Relaxed structures: PbCl2

Shear strain was applied to PbCl2 between [010] and [100]. The strain is the decrease of the right angle between them, in hundredths of a radian. Only the atoms relaxed in the strained cells.

PbCl2 (Pnma), +0.75% shear strain between [010] and [100], relaxed in r2SCAN:
{"group": "P2_1/c", "cell": {"a": 4.552, "b": 9.179, "c": 7.671, "beta": 90.43}, "sites": [["Cl", "4e", 0.2493, 0.0781, 0.1419], ["Cl", "4e", 0.2506, 0.6578, 0.0167], ["Pb", "4e", 0.2502, 0.0895, 0.7367]]}

PbCl2 (Pnma), +0.75% shear strain between [010] and [100], relaxed in PBEsol:
{"group": "P2_1/c", "cell": {"a": 4.486, "b": 9.075, "c": 7.546, "beta": 90.43}, "sites": [["Cl", "4e", 0.2491, 0.079, 0.1416], ["Cl", "4e", 0.2509, 0.659, 0.0167], ["Pb", "4e", 0.2507, 0.0935, 0.7369]]}

PbCl2 (Pnma), +1.5% shear strain between [010] and [100], relaxed in r2SCAN:
{"group": "P2_1/c", "cell": {"a": 4.552, "b": 9.179, "c": 7.672, "beta": 90.86}, "sites": [["Cl", "4e", 0.2486, 0.0782, 0.1419], ["Cl", "4e", 0.2512, 0.6578, 0.0167], ["Pb", "4e", 0.2504, 0.0896, 0.7368]]}

PbCl2 (Pnma), +1.5% shear strain between [010] and [100], relaxed in PBEsol:
{"group": "P2_1/c", "cell": {"a": 4.487, "b": 9.075, "c": 7.546, "beta": 90.86}, "sites": [["Cl", "4e", 0.2481, 0.079, 0.1416], ["Cl", "4e", 0.2518, 0.659, 0.0166], ["Pb", "4e", 0.2513, 0.0935, 0.7369]]}

PbCl2 (Pnma), +2.25% shear strain between [010] and [100], relaxed in r2SCAN:
{"group": "P2_1/c", "cell": {"a": 4.552, "b": 9.179, "c": 7.672, "beta": 91.29}, "sites": [["Cl", "4e", 0.2479, 0.0783, 0.1419], ["Cl", "4e", 0.2517, 0.6578, 0.0166], ["Pb", "4e", 0.2505, 0.0896, 0.7368]]}

PbCl2 (Pnma), +2.25% shear strain between [010] and [100], relaxed in PBEsol:
{"group": "P2_1/c", "cell": {"a": 4.487, "b": 9.075, "c": 7.546, "beta": 91.29}, "sites": [["Cl", "4e", 0.2472, 0.0792, 0.1416], ["Cl", "4e", 0.2527, 0.6589, 0.0165], ["Pb", "4e", 0.252, 0.0935, 0.737]]}
